Relaxed structures: RhCo2Ag

In RhCo2Ag, every Rh atom was replaced by Ru or Ir. Each began in the structure of RhCo2Ag, and the atoms and the lattice relaxed within its symmetry.

RuCo2Ag (P3m1), spin-polarized, relaxed in PBE (VASP):
{"group": "P3m1", "cell": {"a": 2.671, "c": 8.693}, "sites": [["Ag", "1c", "2/3", "1/3", 0.3841], ["Co", "1b", "1/3", "2/3", 0.6515], ["Co", "1c", "2/3", "1/3", 0.8675], ["Ru", "1b", "1/3", "2/3", 0.0968]]}

IrCo2Ag (P3m1), spin-polarized, relaxed in PBE (VASP):
{"group": "P3m1", "cell": {"a": 2.688, "c": 8.754}, "sites": [["Ag", "1c", "2/3", "1/3", 0.3867], ["Co", "1b", "1/3", "2/3", 0.6504], ["Co", "1c", "2/3", "1/3", 0.8641], ["Ir", "1b", "1/3", "2/3", 0.0988]]}
